Crystal record: BaSr3Pd (Cmc21)

The starting structure is a calculated one from the Open Quantum Materials Database.

PBEsol: plane-wave DFT (VASP), gave the structure
PET-MAD-S 1.6: machine-learned potential, relaxed for itself

Computing times, on virtual CPUs of a shared Intel Xeon server
Method | k-points | One run
PBEsol (VASP) | 4×4×4 | 6.4 min on 2 CPUs
r2SCAN (VASP) | 4×4×4 | 6.6 min on 4 CPUs
HSE06 (VASP) | 2×2×2 | 5.1 min on 12 CPUs
PET-MAD-S 1.6 | n/a | under 1 s on 1 CPU
One run is the wall time to compute the 10-atom cell from scratch, at fixed geometry with those k-points, plus any analysis of its bands, orbitals and charges, which differs between methods. Semilocal runs correct the energies, forces and stresses of HSE06 (VASP) for a coarse k-mesh, and a single run's time leaves them out.

The crystal is orthorhombic (Cmc21). Its primitive cell in extended XYZ format, in Å:
10
Lattice="4.2704 -7.4743 0 4.2704 7.4743 0 0 0 7.0873" pbc="T T T"
Sr 4.27 1.27 3.749
Sr 4.27 -1.27 0.205
Sr 6.384 2.548 0.09
Sr 2.156 -2.548 3.634
Sr 2.156 2.548 0.09
Sr 6.384 -2.548 3.634
Pd 4.27 3.745 5.387
Pd 4.27 -3.745 1.843
Ba 4.27 6.205 7.067
Ba 4.27 -6.205 3.524

Property | Method and value
Formation energy (eV/atom) | PBEsol gives −0.267, PET-MAD-S 1.6 gives −0.273
Volume per atom (Å³) | PBEsol gives 45.24, PET-MAD-S 1.6 gives 47.57
Bulk modulus (GPa) | PBEsol gives 15, PET-MAD-S 1.6 gives 16
Shear modulus (GPa) | PBEsol gives 9, PET-MAD-S 1.6 gives 9
Debye temperature from elasticity (K) | PBEsol gives 142, PET-MAD-S 1.6 gives 143
Highest TO phonon at Γ (cm⁻¹) | PBEsol gives 134, PET-MAD-S 1.6 gives 131

It has no band gap in PBEsol. It has none in HSE06 either.

At 0 K, PBEsol finds no imaginary vibration at the zone centre.